Relaxed structures from a DFT study of Na on In's site in InP (F-43m)

They can include metastable forms, forms that only their symmetry keeps from distorting, and reference structures, such as a clean host or a free molecule. Many lattices were held, and may come from another functional.

A supercell with the defect (31 In, 1 Na and 32 P atoms, charge -2), relaxed in r2SCAN:
64
Lattice="0 11.8937 0 -11.8937 0 0 0 0 11.8937" pbc="T T T"
In -5.947 0 0
In -5.948 5.943 0.001
In -0.001 5.947 0
Na -0.005 11.884 0.007
In -8.932 2.962 0.051
In -2.967 8.928 0.051
P -10.374 1.52 1.517
P -4.447 1.489 1.485
P -1.485 4.45 1.485
P -7.418 4.476 1.489
P -10.406 7.448 1.485
P -4.476 7.417 1.489
P -7.444 10.409 1.485
P -1.524 10.37 1.524
In -8.931 0.051 2.964
In -11.844 2.963 2.963
In -5.944 2.965 2.967
In -2.967 5.943 2.967
In -8.929 5.95 2.967
In -5.952 8.927 2.966
In -0.051 8.928 2.967
In -2.967 11.843 2.966
P -1.486 1.488 4.446
P -10.406 10.409 4.446
P -7.416 1.491 4.475
P -10.402 4.477 4.474
P -4.458 4.46 4.457
P -7.434 7.437 4.457
P -1.489 7.417 4.477
P -4.476 10.404 4.476
In -0.001 0 5.947
In -2.967 2.965 5.944
In -5.948 5.947 5.947
In -0.001 5.943 5.949
In -8.929 8.927 5.943
In -5.948 11.892 5.949
In -8.929 2.966 5.951
In -2.966 8.927 5.952
P -10.406 1.488 7.444
P -4.474 1.491 7.417
P -7.434 4.46 7.434
P -1.489 4.476 7.418
P -10.402 7.419 7.416
P -4.457 7.437 7.434
P -7.417 10.404 7.417
P -1.485 10.409 7.444
In -2.963 0.05 8.932
In -5.951 2.966 8.928
In -0.051 2.961 8.933
In -8.929 5.943 8.928
In -2.967 5.95 8.929
In -11.844 8.93 8.93
In -5.944 8.927 8.929
In -8.931 11.843 8.931
P -7.445 1.488 10.406
P -1.517 1.519 10.375
P -10.406 4.45 10.406
P -4.474 4.477 10.402
P -7.416 7.418 10.403
P -1.485 7.448 10.406
P -10.372 10.375 10.372
P -4.446 10.409 10.406
In -2.963 2.963 11.844
In -8.93 8.93 11.844

A supercell with the defect (107 In, 1 Na and 108 P atoms, charge -2), relaxed in r2SCAN:
216
Lattice="0 17.8406 0 -17.8406 0 0 0 0 17.8406" pbc="T T T"
Na -17.838 0.001 -0.001
In -11.921 0 0
In -5.919 0.001 -0.001
In -8.921 2.968 0
In -0.001 5.919 0.001
In -11.881 5.959 0.001
In -5.96 5.961 0
In -14.872 8.92 0
In -8.92 8.92 0
In -2.968 8.921 0
In -11.88 11.88 0
In -5.96 11.881 0
In 0 11.922 -0.001
In -8.92 14.872 0
In -14.877 2.964 0.057
In -2.964 14.876 0.054
P -16.316 1.524 1.529
P -10.413 1.485 1.485
P -4.441 1.489 1.488
P -1.488 4.441 1.488
P -13.354 4.487 1.486
P -7.434 4.459 1.489
P -16.356 7.428 1.485
P -10.399 7.442 1.492
P -4.459 7.435 1.489
P -13.381 10.406 1.489
P -7.441 10.399 1.492
P -1.484 10.413 1.484
P -16.352 13.399 1.488
P -10.406 13.382 1.489
P -4.486 13.355 1.485
P -1.524 16.316 1.524
P -13.399 16.352 1.488
P -7.427 16.357 1.484
In -8.92 0 2.968
In -14.874 0.055 2.967
In -17.786 2.966 2.967
In -11.9 2.975 2.976
In -5.933 2.962 2.961
In -14.865 5.94 2.976
In -8.918 5.944 2.975
In -2.961 5.933 2.961
In -11.897 8.922 2.975
In -5.943 8.919 2.974
In 0 8.921 2.968
In -14.879 11.908 2.961
In -8.921 11.898 2.974
In -2.974 11.901 2.974
In -11.908 14.88 2.961
In -5.939 14.867 2.974
In -0.054 14.876 2.964
In -2.964 17.787 2.964
P -1.488 1.489 4.441
P -16.352 16.353 4.442
P -13.353 1.486 4.488
P -7.434 1.49 4.459
P -16.355 4.488 4.488
P -10.405 4.463 4.463
P -4.458 4.459 4.458
P -13.378 7.436 4.463
P -7.432 7.434 4.461
P -1.489 7.435 4.459
P -16.351 10.407 4.459
P -10.407 10.409 4.461
P -4.461 10.406 4.461
P -13.382 13.383 4.458
P -7.434 13.379 4.461
P -1.485 13.355 4.486
P -10.406 16.352 4.459
P -4.486 16.356 4.486
In 0.001 0.001 5.919
In -14.865 2.976 5.941
In -8.918 2.974 5.944
In -2.961 2.962 5.933
In -11.894 5.947 5.947
In -5.942 5.943 5.942
In -14.866 8.922 5.944
In -8.92 8.921 5.945
In -2.974 8.919 5.943
In -11.898 11.899 5.942
In -5.945 11.895 5.945
In -14.879 14.879 5.933
In -8.921 14.867 5.943
In -2.974 14.866 5.939
In -11.88 0 5.96
In -5.959 0 5.959
In 0 5.961 5.96
In 0 11.881 5.96
P -16.356 1.485 7.428
P -10.399 1.492 7.442
P -4.459 1.49 7.434
P -13.378 4.462 7.436
P -7.432 4.462 7.432
P -1.489 4.459 7.434
P -16.348 7.442 7.442
P -10.406 7.435 7.434
P -4.461 7.433 7.432
P -13.378 10.408 7.432
P -7.433 10.407 7.433
P -1.492 10.399 7.441
P -16.351 13.382 7.434
P -10.407 13.379 7.432
P -4.461 13.379 7.434
P -7.441 16.349 7.441
P -13.381 16.352 7.434
P -1.484 16.356 7.427
In -14.872 0 8.921
In -8.92 0 8.92
In -2.968 0 8.92
In -11.898 2.973 8.923
In -5.944 2.974 8.918
In 0 2.968 8.921
In -14.867 5.943 8.923
In -8.921 5.945 8.921
In -2.975 5.944 8.918
In -11.896 8.92 8.921
In -5.945 8.921 8.92
In -0.001 8.92 8.92
In -14.866 11.897 8.918
In -8.92 11.896 8.92
In -2.974 11.898 8.921
In -11.897 14.866 8.918
In -5.943 14.867 8.921
In 0 14.872 8.92
P -13.382 1.489 10.408
P -7.442 1.492 10.399
P -1.485 1.485 10.413
P -16.352 4.458 10.408
P -10.408 4.462 10.408
P -4.463 4.463 10.405
P -13.379 7.432 10.408
P -7.434 7.435 10.406
P -1.492 7.442 10.399
P -16.348 10.398 10.399
P -10.406 10.406 10.406
P -4.461 10.409 10.407
P -13.378 13.378 10.405
P -7.432 13.379 10.407
P -1.489 13.382 10.406
P -10.399 16.349 10.399
P -16.356 16.356 10.413
P -4.459 16.352 10.406
In -11.881 -0.001 11.881
In -5.96 0 11.88
In -0.001 -0.001 11.921
In -14.881 2.959 11.91
In -8.923 2.973 11.898
In -2.976 2.975 11.9
In -11.899 5.941 11.899
In -5.947 5.947 11.894
In -0.001 5.959 11.881
In -14.867 8.917 11.898
In -8.921 8.92 11.896
In -2.975 8.922 11.897
In -11.894 11.893 11.894
In -5.942 11.899 11.898
In 0 11.88 11.88
In -14.865 14.865 11.9
In -8.918 14.866 11.897
In -2.961 14.879 11.908
P -16.354 1.486 13.401
P -10.408 1.489 13.382
P -4.488 1.486 13.353
P -13.383 4.457 13.383
P -7.436 4.462 13.378
P -1.486 4.487 13.354
P -16.352 7.433 13.383
P -10.408 7.432 13.379
P -4.463 7.435 13.378
P -13.378 10.404 13.378
P -7.432 10.408 13.378
P -1.489 10.406 13.381
P -16.355 13.352 13.353
P -10.405 13.378 13.378
P -4.458 13.383 13.382
P -13.354 16.354 13.354
P -7.434 16.352 13.381
P -1.488 16.353 13.399
In -8.921 0 14.872
In -2.966 0.055 14.875
In -11.91 2.959 14.881
In -5.941 2.975 14.865
In -0.057 2.963 14.877
In -14.881 5.93 14.881
In -8.923 5.943 14.867
In -2.976 5.94 14.865
In -11.898 8.918 14.867
In -5.944 8.922 14.866
In 0 8.92 14.872
In -14.865 11.9 14.865
In -8.918 11.897 14.866
In -2.961 11.908 14.879
In -17.786 14.874 14.874
In -11.9 14.865 14.865
In -5.933 14.879 14.879
In -14.877 17.783 14.877
P -1.528 1.524 16.317
P -7.442 7.442 16.348
P -10.399 10.398 16.348
P -16.316 16.312 16.316
P -13.401 1.486 16.354
P -7.428 1.485 16.356
P -16.355 4.439 16.354
P -10.408 4.458 16.352
P -4.488 4.488 16.355
P -13.382 7.433 16.352
P -1.485 7.428 16.356
P -16.356 10.413 16.356
P -4.459 10.407 16.351
P -13.353 13.352 16.355
P -7.434 13.382 16.351
P -1.488 13.399 16.352
P -10.413 16.356 16.356
P -4.442 16.353 16.352
In -2.966 2.966 17.786
In -14.874 14.874 17.786

A supercell with the defect (31 In, 1 Na and 32 P atoms, charge -2), relaxed in HSE06 with r2SCAN's correction to the forces for the k-mesh:
64
Lattice="0 11.8446 0 -11.8446 0 0 0 0 11.8446" pbc="T T T"
In -5.923 0 0.001
In -5.924 5.92 0.001
In -0.001 5.922 0.001
Na -0.005 11.836 0.005
In -8.893 2.952 0.05
In -2.955 8.89 0.051
P -10.325 1.52 1.517
P -4.429 1.482 1.48
P -1.48 4.431 1.48
P -7.386 4.459 1.485
P -10.363 7.416 1.48
P -4.458 7.386 1.484
P -1.523 10.322 1.523
P -7.414 10.365 1.48
In -8.893 0.05 2.953
In -11.795 2.952 2.953
In -5.919 2.953 2.956
In -8.892 5.926 2.955
In -2.955 5.918 2.955
In -5.927 8.89 2.955
In -0.051 8.89 2.955
In -2.955 11.794 2.955
P -1.48 1.482 4.429
P -4.439 4.442 4.439
P -7.404 7.406 4.439
P -10.363 10.366 4.429
P -7.385 1.485 4.458
P -10.36 4.459 4.457
P -1.484 7.386 4.458
P -4.458 10.361 4.458
In -0.001 0 5.923
In -8.891 2.954 5.926
In -2.955 2.953 5.919
In -5.923 5.923 5.923
In -0.001 5.92 5.924
In -8.892 8.89 5.919
In -2.955 8.89 5.927
In -5.924 11.843 5.924
P -10.363 1.483 7.413
P -4.457 1.485 7.385
P -7.403 4.442 7.403
P -1.484 4.458 7.386
P -10.36 7.387 7.385
P -4.439 7.406 7.403
P -7.386 10.36 7.386
P -1.48 10.365 7.414
In -2.953 0.05 8.893
In -5.926 2.954 8.89
In -0.05 2.952 8.893
In -8.891 5.919 8.891
In -2.955 5.926 8.891
In -11.795 8.891 8.892
In -5.919 8.889 8.892
In -8.892 11.795 8.892
P -1.517 1.52 10.325
P -10.323 10.326 10.323
P -7.413 1.483 10.362
P -10.363 4.432 10.362
P -4.457 4.459 10.359
P -7.385 7.387 10.36
P -1.48 7.416 10.363
P -4.429 10.366 10.363
In -2.953 2.952 11.795
In -8.892 8.891 11.795

A supercell with the defect (31 In, 1 Na and 32 P atoms, charge -2), relaxed in PBEsol with r2SCAN's correction to the forces for the k-mesh:
64
Lattice="0 11.8636 0 -11.8636 0 0 0 0 11.8636" pbc="T T T"
In -5.931 -0.001 0
In -5.933 5.931 0.001
In 0 5.932 0
Na -0.004 11.854 0.005
In -8.907 2.957 0.054
In -2.96 8.904 0.053
P -10.353 1.511 1.509
P -4.433 1.484 1.481
P -1.481 4.436 1.48
P -7.398 4.466 1.486
P -10.38 7.431 1.481
P -4.464 7.399 1.486
P -1.515 10.35 1.515
P -7.428 10.383 1.48
In -8.906 0.053 2.958
In -11.811 2.957 2.958
In -5.928 2.957 2.958
In -8.907 5.936 2.959
In -2.959 5.926 2.959
In -5.938 8.905 2.959
In -0.053 8.904 2.961
In -2.961 11.812 2.96
P -1.481 1.484 4.433
P -4.446 4.448 4.446
P -7.416 7.418 4.446
P -10.379 10.383 4.432
P -7.398 1.489 4.464
P -10.376 4.466 4.464
P -1.487 7.399 4.465
P -4.464 10.377 4.464
In -5.932 -0.001 5.932
In 0 0 5.931
In -8.907 2.957 5.938
In -2.958 2.957 5.928
In -5.932 5.932 5.932
In -0.001 5.93 5.933
In -8.906 8.906 5.928
In -2.959 8.905 5.939
P -10.381 1.483 7.429
P -4.464 1.489 7.398
P -7.415 4.449 7.415
P -1.486 4.465 7.399
P -10.375 7.399 7.397
P -4.446 7.418 7.416
P -7.398 10.378 7.398
P -1.48 10.383 7.428
In -2.958 0.053 8.906
In -5.939 2.957 8.906
In -0.053 2.955 8.909
In -8.907 5.926 8.906
In -2.959 5.936 8.907
In -11.812 8.904 8.905
In -5.928 8.905 8.907
In -8.907 11.81 8.907
P -7.429 1.483 10.381
P -1.51 1.51 10.354
P -10.38 4.435 10.38
P -4.464 4.466 10.375
P -7.397 7.399 10.375
P -1.481 7.431 10.38
P -10.351 10.352 10.351
P -4.432 10.383 10.379
In -2.958 2.958 11.811
In -8.906 8.905 11.812
